Computed properties of Cs2CaGeCl6 (Fm-3m)

Cs2CaGeCl6 was derived from Cs2CdGeCl6 (Fm-3m) by replacing Cd by Ca.

We optimised the atoms and lattice with plane-wave HSE06 in VASP, keeping the symmetry. For comparison we relaxed it with r2SCAN (VASP) and the machine-learned potential PET-MAD-S 1.6.

Computing times, on virtual CPUs of a shared Intel Xeon server
Method | k-points | One run
HSE06 (VASP) | 2×2×2 | 7.5 min on 1 CPU
r2SCAN (VASP) | 5×5×5 | 2.2 min on 2 CPUs
HSE12 (VASP) | 2×2×2 | 1.7 min on 6 CPUs
PET-MAD-S 1.6 | n/a | under 1 s on 1 CPU
One run is the wall time to compute the 10-atom cell from scratch, at fixed geometry with those k-points, plus any analysis of its bands, orbitals and charges, which differs between methods. Semilocal runs correct the energies, forces and stresses of HSE06 (VASP) and HSE12 (VASP) for a coarse k-mesh, and a single run's time leaves them out.

The HSE06 k-mesh is coarse, which can put its gap about 0.05 eV off.

The crystal is cubic (Fm-3m). Its primitive cell in extended XYZ format, in Å:
10
Lattice="0 5.3908 5.3908 5.3908 0 5.3908 5.3908 5.3908 0" pbc="T T T"
Cl 2.726 5.391 5.391
Cl 8.055 5.391 5.391
Cl 5.391 2.726 5.391
Cl 5.391 8.055 5.391
Cl 5.391 5.391 2.726
Cl 5.391 5.391 8.055
Ge 5.391 5.391 5.391
Ca 0 0 0
Cs 2.695 2.695 2.695
Cs 8.086 8.086 8.086

Ca has 6 Cl at 2.73 Å; Ge has 6 Cl at 2.66 Å.

Property | Method and value
Band gap (eV) | HSE06 gives 4.75, r2SCAN gives 4.12
Formation energy (eV/atom) | HSE06 gives −1.873, r2SCAN gives −2.030, PET-MAD-S 1.6 gives −2.059
Volume per atom (Å³) | HSE06 gives 31.33, r2SCAN gives 30.79, PET-MAD-S 1.6 gives 30.82
Bulk modulus (GPa) | PET-MAD-S 1.6 gives 28
Harmonic-mean electron mass (m_e) | r2SCAN gives 0.580
Harmonic-mean hole mass (m_e) | r2SCAN gives 1.09

In HSE06 the gap is direct; the valence edge is mainly Cl p and Ge s.

At 0 K, HSE06 finds no imaginary vibration at the zone centre, though PBEsol in the program VASP finds a vibration that is very soft or unstable.